Mg3AlSn4 (Pmmm)

Mg3AlSn4 was built from Mg3GaSn4 (Pmmm) by replacing Ga by Al.

We optimised the atoms and lattice with plane-wave r2SCAN in VASP, keeping the symmetry. For comparison we relaxed it with PBEsol (VASP), the machine-learned potential PET-MAD-S 1.6 and BEEF-vdW (VASP).

Computing times, on virtual CPUs of a shared AMD EPYC server
Method | k-points | One run
r2SCAN (VASP) | 8×8×4 | 5.2 min on 2 CPUs
PBEsol (VASP) | 8×8×4 | 3.7 min on 1 CPU
BEEF-vdW (VASP) | 8×8×4 | 3.4 min on 2 CPUs
SCAN (VASP) | 8×8×4 | 9 min on 1 CPU
PET-MAD-S 1.6 | n/a | under 1 s on 1 CPU
One run is the wall time to compute the 8-atom cell from scratch, at fixed geometry with those k-points, plus any analysis of its bands, orbitals and charges, which differs between methods.

BEEF-vdW is a GGA with nonlocal correlation for dispersion forces, fitted with surface chemistry in mind. The density of states is a broadened average over interpolated bands, and can be 20% or more from the value at the Fermi level itself.

The crystal is orthorhombic (Pmmm). Its primitive cell in extended XYZ format, in Å:
8
Lattice="-4.2315 0 0 0 -4.5853 0 0 0 9.4954" pbc="T T T"
Mg 0 0 0
Mg 0 -2.293 2.42
Mg 0 -2.293 7.076
Al 0 0 4.748
Sn -2.116 -2.293 0
Sn -2.116 -2.293 4.748
Sn -2.116 0 2.391
Sn -2.116 0 7.105

Formation energy (eV/atom): r2SCAN gives 0.022, PBEsol gives −0.093, PET-MAD-S 1.6 gives −0.001, BEEF-vdW gives −0.005
Volume per atom (Å³): r2SCAN gives 23.03, PBEsol gives 22.80, PET-MAD-S 1.6 gives 22.76, BEEF-vdW gives 24.05
Bulk modulus (GPa): PET-MAD-S 1.6 gives 46
Density of states at E_F (states/eV per atom): r2SCAN gives 0.40, PBEsol gives 0.43, BEEF-vdW gives 0.46

It has no band gap in r2SCAN.

At 0 K, PET-MAD-S 1.6 finds a vibration that is very soft or unstable. In r2SCAN it is unstable against its elements.